Relaxed structures: IrB3

Films of IrB3 with (11-20) faces were cut to different thicknesses. Each has the bulk's composition, and bare surfaces. The in-plane lattice was held at the bulk's, and all atoms relaxed.

IrB3 (P-6m2), relaxed in r2SCAN (our DFT code):
{"group": "P-6m2", "cell": {"a": 2.916, "c": 4.615}, "sites": [["B", "1b", 0, 0, 0.5], ["B", "2h", "1/3", "2/3", 0.3279], ["Ir", "1a", 0, 0, 0]]}

IrB3 (P-6m2), relaxed in PBEsol (our DFT code):
{"group": "P-6m2", "cell": {"a": 2.902, "c": 4.614}, "sites": [["B", "1b", 0, 0, 0.5], ["B", "2h", "1/3", "2/3", 0.3272], ["Ir", "1a", 0, 0, 0]]}

IrB3 (P-6m2), relaxed in SG4 (VASP):
{"group": "P-6m2", "cell": {"a": 2.894, "c": 4.626}, "sites": [["B", "1b", 0, 0, 0.5], ["B", "2h", "1/3", "2/3", 0.3277], ["Ir", "1a", 0, 0, 0]]}

IrB3 (P-6m2), relaxed in r2SCAN+D3(BJ)+SOC (our DFT code):
{"group": "P-6m2", "cell": {"a": 2.905, "c": 4.603}, "sites": [["B", "1b", 0, 0, 0.5], ["B", "2h", "1/3", "2/3", 0.3279], ["Ir", "1a", 0, 0, 0]]}

The (11-20) surface of IrB3 (P-6m2), 4.4 Å film, relaxed in r2SCAN (our DFT code):
12
Lattice="4.6146 0 0 0 5.051 0 0 0 15.9026" pbc="T T F"
B 1.506 0.922 6.533
B 3.109 0.922 6.533
Ir 0 2.394 6.637
B 2.307 2.448 6.662
B 1.501 3.447 7.951
B 3.114 3.447 7.951
Ir 0 5.006 7.951
B 2.307 5.033 7.951
B 2.307 2.448 9.24
Ir 0 2.394 9.266
B 1.506 0.922 9.37
B 3.109 0.922 9.37

The (11-20) surface of IrB3 (P-6m2), 4.4 Å film, relaxed in PBEsol (our DFT code):
12
Lattice="4.6137 0 0 0 5.0259 0 0 0 15.9026" pbc="T T F"
B 1.498 0.914 6.558
B 3.115 0.914 6.558
Ir 0 2.393 6.636
B 2.307 2.443 6.646
B 1.497 3.42 7.951
B 3.117 3.42 7.951
Ir 0 4.987 7.951
B 2.307 5.004 7.951
B 1.498 0.914 9.344
B 3.115 0.914 9.344
Ir 0 2.393 9.267
B 2.307 2.443 9.257

The (11-20) surface of IrB3 (P-6m2), 4.4 Å film, relaxed in SG4 (VASP):
12
Lattice="4.6261 0 0 0 5.0135 0 0 0 15.9026" pbc="T T F"
B 1.505 0.907 6.554
B 3.121 0.907 6.554
Ir 0 2.388 6.639
B 2.313 2.435 6.659
B 1.504 3.416 7.951
B 3.123 3.416 7.951
Ir 0 4.979 7.951
B 2.313 4.996 7.951
B 2.313 2.435 9.244
B 1.505 0.907 9.349
B 3.121 0.907 9.349
Ir 0 2.388 9.264

The (11-20) surface of IrB3 (P-6m2), 4.4 Å film, relaxed in r2SCAN+D3(BJ)+SOC (our DFT code):
12
Lattice="4.6027 0 0 0 5.0326 0 0 0 15.9026" pbc="T T F"
B 1.501 0.912 6.522
B 3.101 0.912 6.522
Ir 0 2.395 6.634
B 2.301 2.438 6.658
B 1.495 3.432 7.951
B 3.108 3.432 7.951
Ir 0 4.993 7.951
B 2.301 5.022 7.951
B 2.301 2.438 9.245
Ir 0 2.395 9.269
B 1.501 0.912 9.381
B 3.101 0.912 9.381

The (11-20) surface of IrB3 (P-6m2), 5.8 Å film, relaxed in r2SCAN (our DFT code):
16
Lattice="4.6146 0 0 0 5.051 0 0 0 17.3539" pbc="T T F"
B 1.509 0.886 6.451
B 3.105 0.886 6.451
Ir 0 2.418 6.718
B 2.307 2.417 6.676
Ir 0 5.042 7.775
B 2.307 0.037 7.887
B 1.497 3.418 7.947
B 3.117 3.418 7.947
B 1.497 0.892 9.407
B 3.117 0.892 9.407
B 2.307 2.563 9.467
Ir 0 2.517 9.579
Ir 0 4.944 10.636
B 2.307 4.942 10.678
B 1.509 3.411 10.903
B 3.105 3.411 10.903

The (11-20) surface of IrB3 (P-6m2), 5.8 Å film, relaxed in PBEsol (our DFT code):
16
Lattice="4.6137 0 0 0 5.0259 0 0 0 17.3539" pbc="T T F"
B 1.504 0.881 6.466
B 3.109 0.881 6.466
Ir 0 2.411 6.724
B 2.307 2.414 6.672
Ir 0 5.018 7.788
B 2.307 0.034 7.89
B 1.493 3.395 7.96
B 3.12 3.395 7.96
B 1.493 0.882 9.394
B 3.12 0.882 9.394
B 2.307 2.547 9.464
Ir 0 2.505 9.566
Ir 0 4.924 10.63
B 2.307 4.927 10.682
B 1.504 3.394 10.888
B 3.109 3.394 10.888

The (11-20) surface of IrB3 (P-6m2), 5.8 Å film, relaxed in SG4 (VASP):
16
Lattice="4.6261 0 0 0 5.0135 0 0 0 17.3539" pbc="T T F"
B 1.51 0.875 6.468
B 3.116 0.875 6.468
Ir 0 2.406 6.725
B 2.313 2.406 6.684
Ir 0 5.008 7.8
B 2.313 0.035 7.894
B 1.5 3.389 7.963
B 3.126 3.389 7.963
B 1.5 0.883 9.391
B 3.126 0.883 9.391
B 2.313 2.542 9.46
Ir 0 2.501 9.554
Ir 0 4.912 10.629
B 2.313 4.912 10.67
B 1.51 3.382 10.886
B 3.116 3.382 10.886

The (11-20) surface of IrB3 (P-6m2), 5.8 Å film, relaxed in r2SCAN+D3(BJ)+SOC (our DFT code):
16
Lattice="4.6027 0 0 0 5.0326 0 0 0 17.3539" pbc="T T F"
B 1.505 0.883 6.446
B 3.098 0.883 6.446
Ir 0 2.42 6.709
B 2.301 2.41 6.672
Ir 0 5.025 7.769
B 2.301 0.036 7.882
B 1.49 3.398 7.953
B 3.112 3.398 7.953
B 1.49 0.882 9.401
B 3.112 0.882 9.401
B 2.301 2.552 9.472
Ir 0 2.509 9.585
Ir 0 4.936 10.645
B 2.301 4.926 10.682
B 1.505 3.399 10.908
B 3.098 3.399 10.908

The (11-20) surface of IrB3 (P-6m2), 7.3 Å film, relaxed in r2SCAN (our DFT code):
20
Lattice="4.6146 0 0 0 5.051 0 0 0 18.8052" pbc="T T F"
B 1.518 0.869 6.439
B 3.096 0.869 6.439
Ir 0 2.373 6.693
B 2.307 2.397 6.682
Ir 0 5.028 7.834
B 2.307 0.043 7.931
B 1.502 3.434 7.911
B 3.112 3.434 7.911
B 1.51 0.865 9.403
B 3.105 0.865 9.403
B 2.307 2.53 9.403
Ir 0 2.622 9.403
B 2.307 0.043 10.874
B 1.502 3.434 10.894
B 3.112 3.434 10.894
Ir 0 5.028 10.971
Ir 0 2.373 12.112
B 2.307 2.397 12.124
B 1.518 0.869 12.366
B 3.096 0.869 12.366

The (11-20) surface of IrB3 (P-6m2), 7.3 Å film, relaxed in PBEsol (our DFT code):
20
Lattice="4.6137 0 0 0 5.0259 0 0 0 18.8052" pbc="T T F"
B 1.513 0.864 6.464
B 3.101 0.864 6.464
Ir 0 2.371 6.7
B 2.307 2.394 6.673
B 2.307 0.04 7.936
B 1.5 3.412 7.92
B 3.114 3.412 7.92
Ir 0 5.006 7.852
B 1.505 0.857 9.403
B 3.109 0.857 9.403
B 2.307 2.519 9.403
Ir 0 2.596 9.403
B 2.307 0.04 10.87
B 1.5 3.412 10.885
B 3.114 3.412 10.885
Ir 0 5.006 10.953
Ir 0 2.371 12.106
B 2.307 2.394 12.132
B 1.513 0.864 12.341
B 3.101 0.864 12.341

The (11-20) surface of IrB3 (P-6m2), 7.3 Å film, relaxed in SG4 (VASP):
20
Lattice="4.6261 0 0 0 5.0135 0 0 0 18.8052" pbc="T T F"
B 1.519 0.858 6.468
B 3.107 0.858 6.468
Ir 0 2.369 6.7
B 2.313 2.387 6.685
B 2.313 0.042 7.939
B 1.506 3.405 7.925
B 3.12 3.405 7.925
Ir 0 4.996 7.86
B 1.51 0.855 9.403
B 3.116 0.855 9.403
B 2.313 2.514 9.403
Ir 0 2.587 9.403
B 2.313 0.042 10.867
B 1.506 3.405 10.881
B 3.12 3.405 10.881
Ir 0 4.996 10.946
Ir 0 2.369 12.105
B 2.313 2.387 12.12
B 1.519 0.858 12.337
B 3.107 0.858 12.337

The (11-20) surface of IrB3 (P-6m2), 7.3 Å film, relaxed in r2SCAN+D3(BJ)+SOC (our DFT code):
20
Lattice="4.6027 0 0 0 5.0326 0 0 0 18.8052" pbc="T T F"
B 1.513 0.863 6.44
B 3.089 0.863 6.44
Ir 0 2.375 6.687
B 2.301 2.39 6.676
Ir 0 5.011 7.83
B 2.301 0.044 7.932
B 1.497 3.418 7.912
B 3.105 3.418 7.912
B 1.504 0.859 9.403
B 3.099 0.859 9.403
B 2.301 2.52 9.403
Ir 0 2.612 9.403
B 2.301 0.044 10.873
B 1.497 3.418 10.893
B 3.105 3.418 10.893
Ir 0 5.011 10.976
Ir 0 2.375 12.118
B 2.301 2.39 12.129
B 1.513 0.863 12.366
B 3.089 0.863 12.366

The (11-20) surface of IrB3 (P-6m2), 8.7 Å film, relaxed in r2SCAN (our DFT code):
24
Lattice="4.6146 0 0 0 5.051 0 0 0 20.2565" pbc="T T F"
B 1.518 0.861 6.435
B 3.097 0.861 6.435
Ir 0 2.378 6.706
B 2.307 2.394 6.675
Ir 0 5.013 7.801
B 2.307 0.039 7.909
B 1.503 3.427 7.911
B 3.111 3.427 7.911
B 1.511 0.86 9.375
B 3.103 0.86 9.375
B 2.307 2.544 9.42
Ir 0 2.591 9.45
B 2.307 0.019 10.837
Ir 0 0.065 10.807
B 1.511 3.386 10.881
B 3.103 3.386 10.881
B 1.503 0.901 12.346
B 3.111 0.901 12.346
B 2.307 2.564 12.347
Ir 0 2.488 12.456
Ir 0 4.903 13.55
B 2.307 4.919 13.581
B 1.518 3.387 13.822
B 3.097 3.387 13.822

The (11-20) surface of IrB3 (P-6m2), 8.7 Å film, relaxed in PBEsol (our DFT code):
24
Lattice="4.6137 0 0 0 5.0259 0 0 0 20.2565" pbc="T T F"
B 1.512 0.861 6.46
B 3.102 0.861 6.46
Ir 0 2.376 6.72
B 2.307 2.394 6.675
Ir 0 4.992 7.82
B 2.307 0.034 7.911
B 1.501 3.405 7.929
B 3.113 3.405 7.929
B 1.507 0.852 9.369
B 3.107 0.852 9.369
B 2.307 2.531 9.422
Ir 0 2.565 9.462
B 2.307 0.018 10.835
Ir 0 0.052 10.794
B 1.507 3.365 10.887
B 3.107 3.365 10.887
B 1.501 0.892 12.327
B 3.113 0.892 12.327
B 2.307 2.547 12.345
Ir 0 2.48 12.437
Ir 0 4.889 13.536
B 2.307 4.907 13.581
B 1.512 3.374 13.797
B 3.102 3.374 13.797

The (11-20) surface of IrB3 (P-6m2), 8.7 Å film, relaxed in SG4 (VASP):
24
Lattice="4.6261 0 0 0 5.0135 0 0 0 20.2565" pbc="T T F"
B 1.518 0.855 6.466
B 3.108 0.855 6.466
Ir 0 2.372 6.72
B 2.313 2.386 6.687
Ir 0 4.984 7.831
B 2.313 0.036 7.92
B 1.506 3.398 7.934
B 3.12 3.398 7.934
B 1.513 0.85 9.374
B 3.113 0.85 9.374
B 2.313 2.526 9.423
Ir 0 2.558 9.454
B 2.313 0.019 10.833
Ir 0 0.052 10.803
B 1.513 3.357 10.882
B 3.113 3.357 10.882
B 1.506 0.891 12.322
B 3.12 0.891 12.322
B 2.313 2.543 12.337
Ir 0 2.477 12.426
Ir 0 4.879 13.537
B 2.313 4.893 13.57
B 1.518 3.361 13.79
B 3.108 3.361 13.79

The (11-20) surface of IrB3 (P-6m2), 8.7 Å film, relaxed in r2SCAN+D3(BJ)+SOC (our DFT code):
24
Lattice="4.6027 0 0 0 5.0326 0 0 0 20.2565" pbc="T T F"
B 1.513 0.857 6.434
B 3.09 0.857 6.434
Ir 0 2.377 6.703
B 2.301 2.386 6.675
Ir 0 4.998 7.803
B 2.301 0.037 7.91
B 1.498 3.41 7.918
B 3.105 3.41 7.918
B 1.506 0.858 9.374
B 3.097 0.858 9.374
B 2.301 2.534 9.42
Ir 0 2.581 9.454
B 2.301 0.018 10.836
Ir 0 0.065 10.802
B 1.506 3.374 10.883
B 3.097 3.374 10.883
B 1.498 0.894 12.338
B 3.105 0.894 12.338
B 2.301 2.553 12.346
Ir 0 2.481 12.454
Ir 0 4.894 13.554
B 2.301 4.902 13.581
B 1.513 3.373 13.823
B 3.09 3.373 13.823
